Relaxed structures from a DFT study of Ag on In's site in InP (F-43m)

They can include metastable forms and reference structures, such as a clean host or a free molecule. Learned potentials proposed many of the starting structures, and made any amorphous part.

A periodic cell (27 In and 27 P atoms), relaxed in r2SCAN+rVV10:
54
Lattice="-8.8286 0 8.8286 0 8.8286 8.8286 -8.8286 8.8286 0" pbc="T T T"
In -2.943 0.002 2.942
In -5.886 2.945 2.943
In -8.829 5.888 2.942
P -4.414 4.412 4.415
P -7.356 7.355 4.415
P -10.3 10.298 4.415
In -5.886 0.002 5.886
In -8.829 2.945 5.886
In -2.943 2.945 5.885
In -11.771 5.889 5.886
In -5.886 5.888 5.885
In -8.829 8.831 5.885
In -5.887 11.773 5.886
P -7.356 4.412 7.357
P -10.299 7.356 7.358
P -4.414 7.355 7.357
P -13.242 10.298 7.357
P -7.358 10.297 7.358
P -10.3 13.241 7.357
In -8.829 0.002 8.828
In -11.771 2.945 8.828
In -5.886 2.945 8.828
In -14.715 5.888 8.828
In -8.829 5.887 8.828
In -2.943 5.888 8.828
In -11.773 8.831 8.828
In -5.885 8.831 8.828
In -8.829 11.774 8.828
P -10.3 4.412 10.301
P -13.242 7.355 10.301
P -7.357 7.356 10.3
P -16.186 10.297 10.3
P -10.299 10.297 10.3
P -4.414 10.298 10.301
P -13.242 13.241 10.3
P -7.356 13.241 10.301
P -10.299 16.184 10.3
In -8.829 2.945 11.771
In -11.772 5.888 11.771
In -5.887 5.889 11.771
In -14.715 8.831 11.771
In -8.829 8.831 11.772
In -11.771 11.773 11.77
P -10.3 7.355 13.243
P -13.242 10.297 13.243
P -7.356 10.298 13.243
P -16.186 13.241 13.243
P -10.299 13.241 13.243
P -13.242 16.184 13.243
In -8.829 5.888 14.714
In -11.771 8.831 14.714
P -10.299 10.297 16.187
P -13.242 13.241 16.186
P -16.186 16.184 16.186

A periodic cell (1 Ag, 26 In and 27 P atoms, charge -2), relaxed in r2SCAN+rVV10:
54
Lattice="-8.8286 0 8.8286 0 8.8286 8.8286 -8.8286 8.8286 0" pbc="T T T"
P -4.414 4.421 4.414
P -7.359 7.356 4.396
P -10.304 10.303 4.405
In -5.892 5.904 5.889
In -8.829 8.832 5.87
In -11.765 11.781 5.891
P -7.352 4.402 7.353
P -10.301 7.35 7.355
P -4.398 7.354 7.36
P -13.251 10.303 7.352
P -7.353 10.3 7.355
P -10.299 13.262 7.358
In -8.83 5.87 8.829
Ag -17.652 8.832 8.833
In -11.786 8.832 8.827
In -5.87 8.832 8.829
In -8.829 11.791 8.828
In -14.749 11.739 8.875
In -11.739 14.752 8.885
P -16.244 10.251 10.241
P -10.305 4.402 10.307
P -13.26 7.356 10.297
P -7.355 7.351 10.302
P -10.302 10.301 10.303
P -4.404 10.303 10.307
P -13.245 13.235 10.291
P -7.356 13.261 10.299
P -10.261 16.238 10.261
In -14.756 8.888 11.729
In -17.609 11.74 11.736
In -8.885 14.752 11.736
In -11.745 17.615 11.745
In -11.767 5.906 11.766
In -8.829 8.832 11.787
In -11.786 11.78 11.788
In -5.894 11.78 11.765
In -14.708 14.7 11.778
P -13.241 10.275 13.245
P -16.196 13.237 13.242
P -10.284 13.232 13.247
P -13.241 16.18 13.244
P -10.298 7.356 13.262
P -7.352 10.302 13.254
In -14.698 11.781 14.698
In -11.777 14.696 14.705
In -17.602 14.754 14.749
In -14.739 17.615 14.738
In -11.729 8.888 14.76
In -8.878 11.734 14.755
P -13.237 13.234 16.199
P -16.223 16.241 16.224
P -10.235 10.242 16.254
In -11.734 11.737 17.61
In -14.748 14.753 17.598

A periodic cell (1 Ag, 26 In and 27 P atoms, atomic moments summing to 1.2 μB), relaxed in r2SCAN+rVV10:
54
Lattice="-8.8286 0 8.8286 0 8.8286 8.8286 -8.8286 8.8286 0" pbc="T T T"
In -2.939 0.021 2.939
In -5.891 2.962 2.937
In -8.836 5.923 2.937
P -4.414 4.413 4.414
P -7.348 7.356 4.425
P -10.298 10.299 4.428
In -5.89 0.021 5.887
In -2.938 2.967 5.89
In -11.768 5.879 5.891
In -5.893 5.878 5.892
In -8.824 8.829 5.892
P -4.423 7.359 7.349
P -7.364 4.386 7.358
P -10.296 7.348 7.361
P -13.229 10.299 7.358
P -7.358 10.305 7.361
P -10.294 13.261 7.361
Ag -8.824 0.017 8.832
In -14.725 5.925 8.823
In -8.831 5.872 8.828
In -2.928 5.933 8.829
In -11.766 8.829 8.833
In -5.891 8.829 8.826
In -14.737 11.738 8.838
In -8.826 11.789 8.83
P -10.298 4.385 10.294
P -7.362 7.347 10.295
P -13.232 7.356 10.309
P -16.203 10.208 10.284
P -10.297 10.306 10.298
P -4.423 10.3 10.298
P -13.242 13.24 10.292
P -7.358 13.261 10.299
P -10.263 16.239 10.28
In -17.643 11.738 11.75
In -11.765 5.879 11.764
In -5.891 5.883 11.765
In -14.708 8.849 11.779
In -8.831 8.831 11.766
In -11.77 11.783 11.771
P -10.308 7.36 13.234
P -13.242 10.311 13.244
P -7.36 10.301 13.234
P -16.192 13.24 13.243
P -10.294 13.239 13.244
P -13.242 16.173 13.243
In -8.824 5.932 14.724
In -11.77 8.86 14.715
In -8.86 11.734 14.736
In -14.715 11.783 14.716
P -10.268 10.205 16.215
P -13.242 13.239 16.194
P -16.208 16.24 16.218
In -11.748 11.733 17.629

A periodic cell (1 Ag, 26 In and 27 P atoms, charge +2), relaxed in r2SCAN+rVV10:
54
Lattice="-8.8286 0 8.8286 0 8.8286 8.8286 -8.8286 8.8286 0" pbc="T T T"
In -5.907 2.981 2.926
In -8.834 5.94 2.94
In -2.941 5.864 2.929
In -8.847 11.715 2.917
In -2.981 0.029 2.956
In -5.867 8.825 2.964
P -4.422 4.404 4.409
P -7.352 7.348 4.436
P -10.314 10.281 4.434
In -2.944 2.978 5.887
In -5.901 5.864 5.891
In -8.836 8.824 5.898
In -5.907 11.776 5.889
P -4.446 7.357 7.341
P -13.228 10.277 7.344
P -7.38 4.363 7.356
P -10.305 7.327 7.352
P -7.375 10.298 7.358
P -10.297 13.268 7.359
In -14.722 5.941 8.825
In -8.841 5.866 8.819
In -2.947 5.945 8.807
In -11.76 8.823 8.821
In -5.914 8.829 8.822
In -14.744 11.716 8.805
In -2.938 11.719 8.814
In -8.833 11.796 8.825
Ag -8.825 17.63 8.831
P -10.301 4.361 10.281
P -13.223 7.348 10.303
P -7.377 7.333 10.283
P -16.204 10.152 10.284
P -10.3 10.297 10.281
P -4.447 10.289 10.296
P -13.254 13.22 10.279
P -7.373 13.274 10.285
P -10.281 16.263 10.279
In -5.915 5.868 11.741
In -8.838 8.828 11.745
In -11.769 11.777 11.748
P -10.32 7.356 13.213
P -13.25 10.316 13.233
P -7.365 10.29 13.213
P -16.204 13.219 13.233
P -10.302 13.223 13.23
P -13.256 16.131 13.23
In -8.846 5.941 14.703
In -11.796 8.847 14.691
In -5.878 8.854 14.675
In -8.853 11.72 14.721
In -11.772 14.697 14.716
P -10.282 10.159 16.205
P -13.253 13.221 16.185
P -16.211 16.26 16.203

A periodic cell (1 Ag, 26 In and 27 P atoms, charge +2, atomic moments summing to 1.1 μB), relaxed in r2SCAN+rVV10:
54
Lattice="-8.8286 0 8.8286 0 8.8286 8.8286 -8.8286 8.8286 0" pbc="T T T"
In -2.789 2.883 0.209
In -6.267 8.8 2.566
In -5.848 2.907 2.98
In -11.727 8.76 2.993
P -7.472 7.367 4.315
P -4.426 4.464 4.401
P -10.317 10.336 4.395
In -3.369 8.637 5.464
In -5.886 6.02 5.785
In -2.964 2.982 5.861
In -0.024 5.897 5.909
In -14.664 8.759 5.923
In -8.873 8.848 5.855
In -5.92 11.738 5.861
In -8.62 2.879 6.045
P -7.309 4.615 7.329
P -10.328 7.371 7.33
P -13.26 10.334 7.334
P -7.383 10.279 7.333
P -10.308 13.227 7.349
P -4.409 7.409 7.372
P -9.342 1.67 8.32
In -5.827 3.112 8.72
In -8.817 6.019 8.84
In -11.804 8.85 8.782
In -5.898 8.895 8.833
In -8.845 11.751 8.813
In -5.813 14.497 8.786
In -11.742 14.722 8.813
Ag -8.607 17.11 9.049
P -16.588 10.669 9.893
P -13.349 7.373 10.182
P -10.333 4.618 10.345
P -7.325 7.414 10.332
P -10.325 10.278 10.274
P -7.342 13.134 10.315
P -13.234 13.273 10.313
P -4.363 10.229 10.359
P -10.295 16.021 10.406
In -11.792 11.736 11.741
In -8.937 3.117 11.825
In -5.878 5.923 11.778
In -11.878 6.024 11.765
In -8.824 8.895 11.758
In -8.869 14.493 11.852
P -13.541 10.289 12.944
P -10.293 7.413 13.244
P -7.298 10.231 13.292
P -16.175 13.276 13.25
P -13.177 16.084 13.305
P -10.29 12.991 13.39
In -11.72 14.595 14.767
P -13.101 12.994 16.195
P -16.086 16.023 16.182

A periodic cell (1 Ag, 26 In and 27 P atoms, charge -1, atomic moments summing to 0.6 μB), relaxed in r2SCAN+rVV10:
54
Lattice="-8.8286 0 8.8286 0 8.8286 8.8286 -8.8286 8.8286 0" pbc="T T T"
Ag -8.823 8.822 0.004
In -5.883 2.942 2.945
In -11.727 8.827 2.901
P -4.415 4.415 4.414
P -7.354 7.358 4.403
P -10.29 10.305 4.404
In -2.948 2.942 5.882
In -5.889 5.902 5.887
In -8.825 8.831 5.875
P -7.353 4.408 7.354
P -10.298 7.357 7.359
P -4.402 7.358 7.354
P -13.256 10.302 7.368
P -7.352 10.3 7.353
P -10.304 13.234 7.352
In -8.829 5.878 8.829
In -11.782 8.83 8.832
In -5.876 8.831 8.825
In -8.829 11.777 8.828
In -11.753 14.732 8.845
In -14.752 11.759 8.873
P -16.244 10.247 10.247
P -10.244 16.19 10.247
P -10.303 4.409 10.305
P -13.256 7.359 10.303
P -7.357 7.357 10.3
P -10.304 10.3 10.305
P -4.401 10.302 10.292
P -13.244 13.244 10.3
P -7.353 13.235 10.304
In -14.75 8.887 11.738
In -17.612 11.762 11.737
In -11.772 5.903 11.768
In -8.832 8.83 11.781
In -11.783 11.779 11.785
In -14.709 14.72 11.775
In -8.848 14.73 11.755
P -13.24 10.284 13.245
P -16.183 13.245 13.241
P -10.296 13.242 13.249
P -13.24 16.203 13.244
P -10.304 7.357 13.254
P -7.365 10.303 13.255
In -11.735 8.886 14.749
In -14.7 11.779 14.703
In -17.639 14.731 14.729
In -11.774 14.716 14.711
In -5.929 8.826 14.755
In -8.875 11.755 14.754
P -10.235 10.237 16.247
P -13.237 13.242 16.19
P -16.242 16.189 16.237
In -11.731 11.754 17.612
In -14.733 14.732 17.637

A periodic cell (1 Ag, 26 In and 27 P atoms, charge +1, atomic moments summing to 0.6 μB), relaxed in r2SCAN+rVV10:
54
Lattice="-8.8286 0 8.8286 0 8.8286 8.8286 -8.8286 8.8286 0" pbc="T T T"
In -2.934 0.037 2.928
In -5.895 2.966 2.934
In -8.832 5.926 2.935
P -4.417 4.407 4.411
P -7.35 7.356 4.421
P -10.295 10.298 4.423
In -5.901 0.037 5.89
In -2.943 2.968 5.886
In -11.772 5.899 5.887
In -5.893 5.885 5.886
In -8.823 8.833 5.891
P -4.425 7.359 7.344
P -7.37 4.389 7.354
P -10.297 7.353 7.359
P -13.236 10.297 7.361
P -7.359 10.306 7.357
P -10.299 13.256 7.357
Ag -8.824 0.016 8.83
In -5.913 2.926 8.833
In -14.727 5.931 8.825
In -8.833 5.882 8.825
In -2.932 5.936 8.82
In -11.767 8.834 8.832
In -5.895 8.834 8.821
In -8.829 11.791 8.827
P -10.3 4.389 10.291
P -13.237 7.358 10.306
P -7.366 7.353 10.292
P -16.215 10.204 10.275
P -10.301 10.307 10.295
P -4.423 10.3 10.289
P -13.247 13.244 10.292
P -7.361 13.257 10.295
P -10.254 16.234 10.265
In -11.772 5.887 11.764
In -5.893 5.899 11.761
In -8.838 8.835 11.762
In -14.712 8.859 11.776
In -17.646 11.756 11.75
In -11.773 11.789 11.767
P -10.314 7.36 13.232
P -13.244 10.313 13.241
P -7.369 10.301 13.232
P -16.188 13.245 13.24
P -10.304 13.247 13.239
P -13.246 16.184 13.239
In -8.834 5.934 14.72
In -11.772 8.869 14.713
In -14.716 11.788 14.714
In -8.866 11.751 14.729
P -10.265 10.203 16.218
P -13.244 13.246 16.185
P -16.225 16.235 16.225
In -11.753 11.751 17.627

A periodic cell (1 Ag, 63 In and 64 P atoms, charge -1, atomic moments summing to 0.6 μB), relaxed in r2SCAN+rVV10:
128
Lattice="-11.7714 0 11.7714 0 11.7714 11.7714 -11.7714 11.7714 0" pbc="T T T"
P -4.413 4.412 4.411
P -7.358 7.353 4.414
P -10.294 10.3 4.398
P -13.228 13.248 4.394
In -5.886 0 5.885
In -2.936 2.933 5.87
In -11.775 5.886 5.888
In -5.888 5.884 5.885
In -14.712 8.834 5.877
In -8.834 8.838 5.876
In -11.766 11.77 5.865
P -10.298 13.242 7.35
P -13.245 16.179 7.349
P -7.361 4.411 7.359
P -10.297 7.356 7.355
P -4.416 7.353 7.355
P -13.24 10.304 7.353
P -7.353 10.297 7.353
P -16.188 13.243 7.356
In -5.904 2.932 8.837
In -8.838 5.88 8.837
In -2.946 5.879 8.825
In -17.667 8.834 8.832
In -11.773 8.828 8.825
In -5.877 8.838 8.832
In -14.716 11.77 8.827
In -8.823 11.775 8.822
In -11.768 14.716 8.822
P -10.302 4.402 10.301
P -13.242 7.357 10.301
P -7.355 7.356 10.297
P -16.191 10.304 10.303
P -10.298 10.301 10.297
P -4.397 10.3 10.292
P -19.153 13.246 10.316
P -13.243 13.245 10.299
P -7.349 13.241 10.299
P -16.194 16.178 10.298
P -10.298 16.186 10.298
P -13.25 19.116 10.29
Ag -11.768 0.009 11.773
In -17.656 5.886 11.768
In -11.772 5.873 11.772
In -5.887 5.887 11.773
In -14.718 8.828 11.771
In -8.826 8.828 11.771
In -17.679 11.769 11.777
In -11.772 11.772 11.771
In -5.864 11.769 11.765
In -20.641 14.698 11.824
In -14.72 14.715 11.775
In -8.823 14.715 11.767
In -11.772 17.667 11.771
In -14.687 20.616 11.781
In -8.856 20.615 11.758
P -13.241 4.402 13.242
P -16.189 7.357 13.246
P -10.301 7.357 13.242
P -19.148 10.301 13.249
P -13.246 10.301 13.245
P -7.352 10.303 13.239
P -22.118 13.199 13.204
P -16.194 13.241 13.244
P -10.3 13.245 13.243
P -4.391 13.245 13.227
P -19.128 16.193 13.244
P -13.245 16.186 13.244
P -7.349 16.179 13.244
P -16.184 19.13 13.237
P -13.177 22.067 13.181
P -10.293 19.117 13.251
In -14.707 5.88 14.705
In -17.669 8.838 14.708
In -11.772 8.828 14.717
In -5.876 8.835 14.71
In -20.634 11.825 14.683
In -14.722 11.775 14.72
In -8.828 11.77 14.714
In -23.491 14.701 14.68
In -17.666 14.719 14.719
In -11.776 14.715 14.719
In -5.869 14.703 14.704
In -20.595 17.662 14.719
In -14.717 17.665 14.716
In -8.828 17.65 14.715
In -11.785 20.613 14.692
In -14.649 23.534 14.651
P -13.247 7.356 16.187
P -16.192 10.297 16.189
P -10.303 10.303 16.19
P -19.127 13.239 16.188
P -13.245 13.241 16.193
P -7.356 13.242 16.186
P -22.069 16.195 16.189
P -16.186 16.188 16.186
P -10.299 16.179 16.193
P -19.124 19.142 16.188
P -13.239 19.128 16.187
P -16.164 22.087 16.165
In -20.594 14.719 17.649
In -11.77 5.887 17.655
In -14.711 8.838 17.665
In -8.831 8.834 17.665
In -17.657 11.783 17.657
In -11.778 11.769 17.677
In -14.719 14.719 17.666
In -8.838 14.704 17.672
In -17.657 17.662 17.657
P -13.251 10.299 19.144
P -16.187 13.238 19.127
P -10.315 13.246 19.149
P -19.127 16.188 19.13
P -13.244 16.193 19.127
P -22.075 19.127 19.126
P -16.189 19.141 19.126
P -19.149 22.087 19.149
In -14.68 11.825 20.631
In -17.647 14.719 20.596
In -11.824 14.698 20.637
In -20.597 17.665 20.598
In -14.719 17.661 20.596
In -23.53 20.613 20.62
In -20.665 23.533 20.662
P -13.194 13.194 22.115
P -16.185 16.192 22.072
P -19.129 19.129 22.077
P -22.139 22.066 22.132
In -14.673 14.695 23.49

A periodic cell (1 Ag, 63 In and 64 P atoms, charge -2), relaxed in r2SCAN+rVV10:
128
Lattice="-11.7714 0 11.7714 0 11.7714 11.7714 -11.7714 11.7714 0" pbc="T T T"
P -4.415 4.418 4.414
P -7.36 7.363 4.412
P -10.304 10.301 4.391
P -13.247 13.245 4.396
In -5.887 5.894 5.885
In -8.843 8.847 5.871
In -11.774 11.773 5.858
In -14.703 14.708 5.874
P -7.357 4.417 7.357
P -10.297 7.356 7.353
P -4.413 7.362 7.359
P -13.243 10.3 7.35
P -7.355 10.298 7.354
P -16.187 13.247 7.355
P -10.303 13.241 7.35
P -13.246 16.191 7.356
In -8.841 5.878 8.839
In -11.776 8.825 8.824
In -5.874 8.846 8.842
In -14.718 11.769 8.823
In -8.824 11.777 8.824
In -17.669 14.708 8.839
In -11.767 14.721 8.823
In -14.702 17.676 8.841
P -10.298 4.396 10.299
P -13.24 7.35 10.302
P -7.354 7.356 10.297
P -16.191 10.3 10.299
P -10.299 10.298 10.299
P -4.393 10.3 10.304
P -19.146 13.244 10.296
P -13.244 13.245 10.298
P -7.351 13.24 10.303
P -16.187 16.19 10.296
P -10.301 16.192 10.301
P -13.242 19.152 10.301
Ag -11.77 0.007 11.772
In -11.771 5.859 11.772
In -14.719 8.825 11.767
In -8.825 8.825 11.776
In -17.683 11.773 11.769
In -11.772 11.773 11.771
In -5.859 11.773 11.774
In -20.637 14.677 11.82
In -14.719 14.721 11.775
In -8.824 14.721 11.767
In -17.658 17.658 11.78
In -11.772 17.686 11.771
In -14.677 20.639 11.827
P -13.245 4.396 13.245
P -10.302 7.35 13.242
P -16.189 7.357 13.246
P -19.15 10.301 13.239
P -13.244 10.298 13.244
P -7.351 10.3 13.244
P -22.121 13.201 13.193
P -16.191 13.241 13.24
P -10.298 13.244 13.245
P -4.396 13.244 13.248
P -19.128 16.185 13.236
P -13.241 16.192 13.242
P -7.356 16.191 13.246
P -16.189 19.125 13.24
P -10.301 19.152 13.241
P -13.203 22.12 13.201
In -14.703 5.878 14.703
In -17.671 8.847 14.7
In -11.767 8.825 14.719
In -20.643 11.826 14.67
In -14.719 11.777 14.719
In -8.824 11.769 14.719
In -23.494 14.677 14.676
In -17.669 14.716 14.718
In -11.776 14.721 14.719
In -5.875 14.708 14.703
In -20.598 17.645 14.716
In -14.72 17.666 14.72
In -8.842 17.676 14.701
In -17.649 20.594 14.72
In -11.828 20.64 14.675
In -14.681 23.492 14.681
P -13.246 7.357 16.19
P -16.189 10.299 16.189
P -10.3 10.3 16.192
P -19.13 13.233 16.184
P -13.24 13.24 16.193
P -7.355 13.247 16.188
P -22.079 16.185 16.186
P -16.184 16.178 16.186
P -10.297 16.19 16.187
P -19.13 19.123 16.185
P -13.238 19.125 16.188
P -16.19 22.073 16.19
In -20.596 14.716 17.644
In -14.719 20.594 17.648
In -14.702 8.846 17.671
In -17.657 11.786 17.658
In -11.77 11.772 17.684
In -14.717 14.716 17.672
In -8.84 14.708 17.669
In -23.533 17.659 17.656
In -17.656 17.652 17.658
In -11.781 17.657 17.659
In -20.595 20.595 17.665
In -17.657 23.538 17.657
P -16.183 13.232 19.133
P -10.296 13.244 19.147
P -19.128 16.178 19.13
P -13.233 16.183 19.131
P -22.075 19.126 19.127
P -16.182 19.122 19.131
P -19.123 22.073 19.124
P -13.24 10.3 19.151
In -14.671 11.825 20.645
In -17.644 14.716 20.598
In -11.82 14.674 20.641
In -14.715 17.643 20.599
In -20.594 17.667 20.594
In -23.487 20.64 20.638
In -17.664 20.594 20.594
In -20.633 23.492 20.633
P -13.191 13.196 22.125
P -16.184 16.183 22.081
P -19.124 19.125 22.075
P -22.112 22.12 22.112
In -14.675 14.675 23.495
In -17.656 17.658 23.534
In -20.637 20.64 23.486

A periodic cell (64 In and 64 P atoms), relaxed in r2SCAN+rVV10:
128
Lattice="-11.7714 0 11.7714 0 11.7714 11.7714 -11.7714 11.7714 0" pbc="T T T"
In 0 0.001 0
In -2.943 2.944 0
In -5.886 5.887 0
In -8.829 8.83 0
In -2.943 0.001 2.943
In -5.886 2.944 2.943
In 0 2.944 2.943
In -8.829 5.887 2.943
In -2.943 5.887 2.943
In -11.772 8.83 2.943
In -5.886 8.83 2.943
In -8.829 11.773 2.943
P -4.414 4.413 4.415
P -7.357 7.356 4.414
P -10.3 10.299 4.414
P -13.243 13.242 4.415
In -5.886 0.001 5.886
In -8.829 2.944 5.886
In -2.943 2.944 5.886
In -11.772 5.887 5.886
In -5.886 5.887 5.886
In 0 5.887 5.886
In -14.714 8.83 5.886
In -8.829 8.83 5.886
In -2.943 8.83 5.886
In -11.772 11.772 5.886
In -5.886 11.773 5.885
In -8.829 14.715 5.886
P -7.357 4.413 7.357
P -10.3 7.356 7.357
P -4.414 7.356 7.357
P -13.243 10.299 7.357
P -7.357 10.299 7.357
P -16.186 13.242 7.357
P -10.3 13.242 7.357
P -13.243 16.185 7.357
In -8.829 0.001 8.828
In -11.772 2.944 8.828
In -5.886 2.944 8.828
In -14.715 5.887 8.828
In -8.829 5.887 8.828
In -2.943 5.887 8.828
In -17.657 8.83 8.828
In -11.772 8.83 8.828
In -5.886 8.83 8.828
In 0 8.83 8.828
In -14.714 11.772 8.828
In -8.829 11.773 8.828
In -2.943 11.773 8.828
In -11.772 14.715 8.828
In -5.886 14.715 8.828
In -8.829 17.658 8.828
P -10.3 4.413 10.3
P -13.243 7.356 10.3
P -7.357 7.356 10.3
P -16.186 10.299 10.3
P -10.3 10.299 10.3
P -4.414 10.299 10.3
P -19.128 13.242 10.3
P -13.243 13.242 10.3
P -7.357 13.242 10.3
P -16.186 16.185 10.3
P -10.3 16.185 10.3
P -13.243 19.127 10.3
In -8.829 2.944 11.771
In -11.772 5.887 11.771
In -5.886 5.887 11.771
In -14.715 8.83 11.771
In -8.829 8.83 11.771
In -2.943 8.83 11.771
In -17.657 11.772 11.771
In -11.772 11.772 11.771
In -5.886 11.773 11.771
In -14.715 14.715 11.771
In -8.829 14.715 11.771
In -11.772 17.658 11.771
P -13.243 4.413 13.243
P -16.186 7.356 13.243
P -10.3 7.356 13.243
P -19.128 10.299 13.243
P -13.243 10.299 13.243
P -7.357 10.299 13.243
P -22.071 13.242 13.243
P -16.186 13.242 13.243
P -10.3 13.242 13.243
P -4.414 13.242 13.243
P -19.128 16.185 13.243
P -13.243 16.185 13.243
P -7.357 16.185 13.243
P -16.186 19.127 13.243
P -10.3 19.128 13.243
P -13.243 22.07 13.243
In -8.829 5.887 14.714
In -11.772 8.83 14.714
In -5.886 8.83 14.714
In -14.715 11.772 14.714
In -8.829 11.773 14.714
In -17.657 14.715 14.714
In -11.772 14.715 14.714
In -14.715 17.658 14.714
P -13.243 7.356 16.186
P -16.186 10.299 16.186
P -10.3 10.299 16.186
P -19.128 13.242 16.186
P -13.243 13.242 16.186
P -7.357 13.242 16.186
P -22.071 16.185 16.186
P -16.186 16.185 16.186
P -10.3 16.185 16.186
P -19.128 19.128 16.186
P -13.243 19.128 16.186
P -16.185 22.07 16.186
In -8.829 8.83 17.657
In -11.772 11.773 17.657
In -14.714 14.715 17.657
In -17.657 17.658 17.657
P -13.243 10.299 19.129
P -16.186 13.242 19.129
P -10.3 13.242 19.129
P -19.128 16.185 19.129
P -13.243 16.185 19.129
P -22.071 19.127 19.129
P -16.185 19.128 19.129
P -19.128 22.07 19.129
P -13.243 13.242 22.072
P -16.185 16.185 22.072
P -19.128 19.128 22.072
P -22.071 22.071 22.072

A periodic cell (27 In and 27 P atoms), relaxed in HSE06:
54
Lattice="-8.8286 0 8.8286 0 8.8286 8.8286 -8.8286 8.8286 0" pbc="T T T"
In -2.943 0.002 2.942
In -5.886 2.945 2.943
In -8.829 5.888 2.942
P -4.414 4.412 4.415
P -7.356 7.355 4.415
P -10.3 10.298 4.415
In -5.886 0.002 5.886
In -8.829 2.945 5.886
In -2.943 2.945 5.885
In -11.771 5.889 5.886
In -5.886 5.888 5.885
In -8.829 8.831 5.885
In -5.887 11.773 5.886
P -7.356 4.412 7.357
P -10.299 7.356 7.358
P -4.414 7.355 7.357
P -13.242 10.298 7.357
P -7.358 10.297 7.358
P -10.3 13.241 7.357
In -8.829 0.002 8.828
In -11.771 2.945 8.828
In -5.886 2.945 8.828
In -14.715 5.888 8.828
In -8.829 5.887 8.828
In -2.943 5.888 8.828
In -11.773 8.831 8.828
In -5.885 8.831 8.828
In -8.829 11.774 8.828
P -10.3 4.412 10.301
P -13.242 7.355 10.301
P -7.357 7.356 10.3
P -16.186 10.297 10.3
P -10.299 10.297 10.3
P -4.414 10.298 10.301
P -13.242 13.241 10.3
P -7.356 13.241 10.301
P -10.299 16.184 10.3
In -8.829 2.945 11.771
In -11.772 5.888 11.771
In -5.887 5.889 11.771
In -14.715 8.831 11.771
In -8.829 8.831 11.772
In -11.771 11.773 11.77
P -10.3 7.355 13.243
P -13.242 10.297 13.243
P -7.356 10.298 13.243
P -16.186 13.241 13.243
P -10.299 13.241 13.243
P -13.242 16.184 13.243
In -8.829 5.888 14.714
In -11.771 8.831 14.714
P -10.299 10.297 16.187
P -13.242 13.241 16.186
P -16.186 16.184 16.186

A periodic cell (1 Ag, 26 In and 27 P atoms, charge +2), relaxed in HSE06:
54
Lattice="-8.8286 0 8.8286 0 8.8286 8.8286 -8.8286 8.8286 0" pbc="T T T"
In -5.905 2.978 2.927
In -8.828 5.935 2.939
In -2.942 5.858 2.928
In -8.849 11.72 2.922
In -2.984 0.043 2.962
In -5.856 8.809 2.974
P -4.422 4.402 4.409
P -7.355 7.345 4.437
P -10.31 10.283 4.434
In -5.87 0.042 5.844
In -2.944 2.975 5.885
In -5.903 5.859 5.89
In -8.835 8.823 5.899
In -2.977 8.829 5.852
In -5.908 11.775 5.89
P -4.449 7.352 7.339
P -13.225 10.281 7.347
P -7.382 4.36 7.357
P -10.303 7.331 7.355
P -7.375 10.3 7.358
P -10.3 13.267 7.358
In -14.723 5.936 8.833
In -8.84 5.865 8.819
In -2.946 5.944 8.799
In -11.76 8.824 8.823
In -5.916 8.826 8.819
Ag -0.002 8.823 8.826
In -14.739 11.719 8.803
In -2.942 11.722 8.818
In -8.835 11.796 8.823
P -10.299 4.36 10.28
P -13.221 7.344 10.302
P -7.377 7.334 10.283
P -16.186 10.15 10.305
P -10.3 10.3 10.281
P -4.449 10.287 10.293
P -13.251 13.224 10.282
P -7.372 13.269 10.287
P -10.293 16.262 10.293
In -5.913 5.873 11.742
In -8.841 8.827 11.743
In -11.768 11.775 11.748
P -10.319 7.351 13.209
P -13.251 10.319 13.235
P -7.367 10.288 13.21
P -16.202 13.225 13.236
P -10.305 13.226 13.23
P -13.255 16.134 13.232
In -8.854 5.94 14.706
In -8.849 11.722 14.716
In -11.77 14.701 14.718
P -10.304 10.159 16.182
P -13.254 13.224 16.182
P -16.197 16.26 16.191

A periodic cell (1 Ag, 26 In and 27 P atoms, charge +1, net moment 1 μB), relaxed in HSE06:
54
Lattice="-8.8286 0 8.8286 0 8.8286 8.8286 -8.8286 8.8286 0" pbc="T T T"
In -2.938 0.048 2.932
In -5.891 2.962 2.936
In -8.822 5.919 2.941
P -4.418 4.41 4.411
P -7.347 7.356 4.424
P -10.294 10.301 4.424
In -5.899 0.049 5.886
In -2.945 2.967 5.884
In -11.77 5.898 5.888
In -5.893 5.882 5.89
In -8.823 8.833 5.891
P -4.424 7.361 7.342
P -7.371 4.387 7.355
P -10.298 7.354 7.36
P -13.235 10.299 7.362
P -7.36 10.307 7.356
P -10.299 13.253 7.355
Ag -8.829 0.024 8.828
In -5.91 2.928 8.83
In -14.722 5.922 8.837
In -8.832 5.881 8.825
In -2.935 5.93 8.81
In -11.767 8.834 8.833
In -5.894 8.835 8.819
In -8.83 11.79 8.827
P -10.3 4.388 10.288
P -13.235 7.357 10.309
P -7.366 7.354 10.291
P -16.2 10.211 10.29
P -10.301 10.307 10.296
P -4.421 10.302 10.284
P -13.245 13.246 10.294
P -7.36 13.251 10.299
P -10.265 16.219 10.281
In -8.822 2.93 11.752
In -11.769 5.883 11.763
In -5.895 5.899 11.761
In -8.838 8.835 11.762
In -14.706 8.851 11.782
In -11.773 11.787 11.766
P -10.316 7.361 13.231
P -13.246 10.316 13.239
P -7.373 10.306 13.232
P -16.188 13.247 13.242
P -10.305 13.249 13.236
P -13.246 16.185 13.239
In -8.843 5.929 14.716
In -11.776 8.867 14.708
In -14.717 11.787 14.714
In -8.868 11.756 14.728
P -10.279 10.213 16.201
P -13.247 13.249 16.183
P -16.209 16.22 16.215
In -11.754 11.755 17.623
